Computed properties of Cr2AlTaSe6 (R3)

This crystal was derived from Cr2AlNbTe6 (R3; itself made from CrSiTe3 by substitution) by replacing Te by Se, then replacing Nb by Ta.

The geometry is from PBEsol (VASP, 500 eV cutoff) under symmetry constraints. Single-point runs followed with rSCAN (VASP). Values from the machine-learned potential MACE-MPA-0 follow a separate relaxation.

Computing times, on virtual CPUs of a shared server
Method | k-points | One run
PBEsol (VASP) | 6×6×6 | 3.5 min on 4 CPUs
rSCAN (VASP) | 6×6×6 | 8.4 min on 4 CPUs
HSEsol (VASP) | 3×3×3 | 16 min on 12 CPUs
MACE-MPA-0 | n/a | under 1 s on 1 CPU
One run is the wall time to compute the 10-atom cell from scratch, at fixed geometry with those k-points, plus any analysis of its bands, orbitals and charges, which differs between methods.

The density of states is a broadened average over interpolated bands, and can be 20% or more from the value at the Fermi level itself. Bulk Cr2AlTaSe6 was computed with parallel spins. At its relaxed geometry under PBEsol, one antiparallel start ends about 65 meV per magnetic atom higher, and no other order was tried.

{"space_group": "R3 (No. 146, hexagonal axes)", "abc_angstrom": [6.367, 6.367, 16.719], "angles": [90, 90, 120], "sites": [["Al", "3a", 0, 0, 0.9778], ["Cr", "3a", 0, 0, 0.3123], ["Cr", "3a", 0, 0, 0.6521], ["Ta", "3a", 0, 0, 0.1538], ["Se", "9b", 0.0105, 0.3439, 0.2358], ["Se", "9b", 0.0013, 0.6605, 0.0655]]}

Property | Method and value
Formation energy (eV/atom) | PBEsol gives −0.575, MACE-MPA-0 gives −0.612
Spin moment per atom (μB) | PBEsol gives 0.43, rSCAN gives 0.41
Volume per atom (Å³) | PBEsol gives 19.57, MACE-MPA-0 gives 21.00
Bulk modulus (GPa) | MACE-MPA-0 gives 61
Density of states at E_F (states/eV per atom) | PBEsol gives 0.37, rSCAN gives 0.29

It has no band gap in PBEsol, and the states at the Fermi level are mainly Cr d and Ta d.

At 0 K, MACE-MPA-0 finds no imaginary vibration in a supercell of 80 atoms.